Relaxed structures: Sn2GeSi2

In Sn2GeSi2, every Si atom was replaced by C or Pb. Each began in the structure of Sn2GeSi2, and the atoms and the lattice relaxed within its symmetry.

Sn2GeSi2 (R-3m), relaxed in PBEsol (our DFT code):
{"group": "R-3m", "cell": {"a": 4.157, "c": 51.92}, "sites": [["Ge", "6c", 0, 0, 0.1208], ["Si", "6c", 0, 0, 0.0747], ["Si", "6c", 0, 0, 0.2709], ["Sn", "6c", 0, 0, 0.3207], ["Sn", "6c", 0, 0, 0.4728]]}

Sn2GeSi2 (R-3m), relaxed in MS2 (VASP):
{"group": "R-3m", "cell": {"a": 4.154, "c": 51.99}, "sites": [["Ge", "6c", 0, 0, 0.1209], ["Si", "6c", 0, 0, 0.0747], ["Si", "6c", 0, 0, 0.2713], ["Sn", "6c", 0, 0, 0.3212], ["Sn", "6c", 0, 0, 0.473]]}

Sn2GeSi2 (R-3m), relaxed in TM (VASP):
{"group": "R-3m", "cell": {"a": 4.137, "c": 51.691}, "sites": [["Ge", "6c", 0, 0, 0.1217], ["Si", "6c", 0, 0, 0.0753], ["Si", "6c", 0, 0, 0.2701], ["Sn", "6c", 0, 0, 0.3202], ["Sn", "6c", 0, 0, 0.4732]]}

Sn2GeSi2 (R-3m), relaxed in HSE06 (our DFT code):
{"group": "R-3m", "cell": {"a": 4.181, "c": 51.826}, "sites": [["Ge", "6c", 0, 0, 0.121], ["Si", "6c", 0, 0, 0.0746], ["Si", "6c", 0, 0, 0.2715], ["Sn", "6c", 0, 0, 0.3215], ["Sn", "6c", 0, 0, 0.4728]]}

Sn2GeSi2 (R-3m), relaxed in HISS (our DFT code):
{"group": "R-3m", "cell": {"a": 4.158, "c": 51.516}, "sites": [["Ge", "6c", 0, 0, 0.1211], ["Si", "6c", 0, 0, 0.0747], ["Si", "6c", 0, 0, 0.2716], ["Sn", "6c", 0, 0, 0.3216], ["Sn", "6c", 0, 0, 0.4728]]}

Sn2GeSi2 (R-3m), relaxed in LDA (CP2K):
{"group": "R-3m", "cell": {"a": 4.117, "c": 50.955}, "sites": [["Ge", "6c", 0, 0, 0.1212], ["Si", "6c", 0, 0, 0.0746], ["Si", "6c", 0, 0, 0.2714], ["Sn", "6c", 0, 0, 0.3216], ["Sn", "6c", 0, 0, 0.4729]]}

Sn2GePb2 (R-3m), unstable to distortion according to a learned potential, relaxed in PBEsol (our DFT code):
{"group": "R-3m", "cell": {"a": 4.563, "c": 57.81}, "sites": [["Ge", "6c", 0, 0, 0.1285], ["Pb", "6c", 0, 0, 0.0811], ["Pb", "6c", 0, 0, 0.2745], ["Sn", "6c", 0, 0, 0.3246], ["Sn", "6c", 0, 0, 0.4752]]}

Sn2GePb2 (R-3m), unstable to distortion according to a learned potential, relaxed in MS2 (VASP):
{"group": "R-3m", "cell": {"a": 4.556, "c": 57.521}, "sites": [["Ge", "6c", 0, 0, 0.1283], ["Pb", "6c", 0, 0, 0.0807], ["Pb", "6c", 0, 0, 0.2743], ["Sn", "6c", 0, 0, 0.3246], ["Sn", "6c", 0, 0, 0.4751]]}

Sn2GePb2 (R-3m), unstable to distortion according to a learned potential, relaxed in HSE06 (our DFT code):
{"group": "R-3m", "cell": {"a": 4.59, "c": 57.703}, "sites": [["Ge", "6c", 0, 0, 0.1282], ["Pb", "6c", 0, 0, 0.0806], ["Pb", "6c", 0, 0, 0.2743], ["Sn", "6c", 0, 0, 0.3247], ["Sn", "6c", 0, 0, 0.4751]]}

Sn2GePb2 (R-3m), unstable to distortion according to a learned potential, relaxed in HISS (our DFT code):
{"group": "R-3m", "cell": {"a": 4.566, "c": 56.908}, "sites": [["Ge", "6c", 0, 0, 0.128], ["Pb", "6c", 0, 0, 0.0802], ["Pb", "6c", 0, 0, 0.2741], ["Sn", "6c", 0, 0, 0.3248], ["Sn", "6c", 0, 0, 0.4749]]}

Sn2GePb2 (R-3m), unstable to distortion according to a learned potential, relaxed in LDA (CP2K):
{"group": "R-3m", "cell": {"a": 4.484, "c": 55.729}, "sites": [["Ge", "6c", 0, 0, 0.1277], ["Pb", "6c", 0, 0, 0.0798], ["Pb", "6c", 0, 0, 0.274], ["Sn", "6c", 0, 0, 0.3247], ["Sn", "6c", 0, 0, 0.4749]]}
